Relaxed structures: CdSiAs2

In CdSiAs2 at 2 GPa, every Si atom was replaced by Ge or Sn. Each began in the structure of CdSiAs2, and the atoms and the lattice relaxed at 2 GPa within its symmetry.

CdGeAs2 (P3m1), at 2 GPa, relaxed in LDA (GPAW):
{"group": "P3m1", "cell": {"a": 4.049, "c": 6.748}, "sites": [["As", "1a", 0, 0, 0.8673], ["As", "1c", "2/3", "1/3", 0.3787], ["Cd", "1c", "2/3", "1/3", 0.9956], ["Ge", "1a", 0, 0, 0.5184]]}

CdSnAs2 (P3m1), at 2 GPa, relaxed in LDA (GPAW):
{"group": "P3m1", "cell": {"a": 4.21, "c": 6.86}, "sites": [["As", "1a", 0, 0, 0.892], ["As", "1c", "2/3", "1/3", 0.3646], ["Cd", "1c", "2/3", "1/3", 0.9801], ["Sn", "1a", 0, 0, 0.5234]]}
